Crystal record: Co2Ir2VGe (P-6m2)

Co2Ir2VGe was modelled from Co2Ni2SiGe (P-6m2; itself made from Co2Ge by substitution) by replacing Ni by Pt, then replacing Si by V, then replacing Pt by Ir.

Structure relaxed by PBEsol in the program VASP. Also run on that structure: SCAN (VASP). Relaxed separately: the machine-learned potential PET-OMat-S.

Computing times, on virtual CPUs of a shared Intel Xeon (Granite Rapids) server
Method | k-points | One run
PBEsol (VASP) | 10×10×7 | 1.9 min on 6 CPUs
SCAN (VASP) | 10×10×7 | 17 min on 4 CPUs
PET-OMat-S | n/a | under 1 s on 1 CPU
One run is the wall time to compute the 6-atom cell from scratch, at fixed geometry with those k-points, plus any analysis of its bands, orbitals and charges, which differs between methods.

A machine-learned potential finds that this structure, once disturbed, distorts and gains at least 138 meV per atom. The density of states is a broadened average over interpolated bands, and can be 20% or more from the value at the Fermi level itself. The spins were started parallel, and another order may lie lower.

data_Co2Ir2VGe
_symmetry_space_group_name_H-M 'P-6m2'
_symmetry_Int_Tables_number 187
_cell_length_a 4.157
_cell_length_b 4.157
_cell_length_c 5.171
_cell_angle_alpha 90
_cell_angle_beta 90
_cell_angle_gamma 120
loop_
_atom_site_label
_atom_site_fract_x
_atom_site_fract_y
_atom_site_fract_z
V1 0 0 0
Co1 0.6667 0.3333 0.2398
Ir1 0.3333 0.6667 0
Ir2 0 0 0.5
Ge1 0.3333 0.6667 0.5

At 0 K, PET-OMat-S finds it unstable against strain.

Property | PBEsol | PET-OMat-S | SCAN
Formation energy (eV/atom) | −0.074 | −0.082 | n/a
Spin moment per atom (μB) | 0.20 | n/a | 0.56
Volume per atom (Å³) | 12.90 | 13.43 | n/a
Density of states at E_F (states/eV per atom) | 0.91 | n/a | 0.75

It has no band gap in PBEsol, and the states at the Fermi level are mainly Co d and Ir d. r2SCAN in our DFT code has no result, as it didn't converge within the allowed steps.